Relaxed structures: LaYAl2O6

One point defect at a time was put into LaYAl2O6: Al vacancy; Y vacancy; Y-on-La antisite. The perfect cell has 40 atoms. Its lattice was held, and the atoms relaxed.

A neutral Y-on-La antisite in LaYAl2O6 (R32), 40-atom cell, relaxed in PBE (VASP):
{"group": "R32", "cell": {"a": 10.725, "c": 13.001}, "sites": [["Al", "6c", 0, 0, 0.2516], ["Al", "18f", 0.0024, 0.5015, 0.2492], ["La", "9e", 0, 0.5007, 0.5], ["O", "9d", 0, 0.2881, 0], ["O", "9d", 0, 0.7866, 0], ["O", "9e", 0, 0.2147, 0.5], ["O", "9e", 0, 0.7219, 0.5], ["O", "18f", 0.0449, 0.8804, 0.6644], ["O", "18f", 0.0573, 0.1679, 0.1676], ["Y", "3a", 0, 0, 0], ["Y", "3b", 0, 0, 0.5], ["Y", "9d", 0, 0.5005, 0]]}
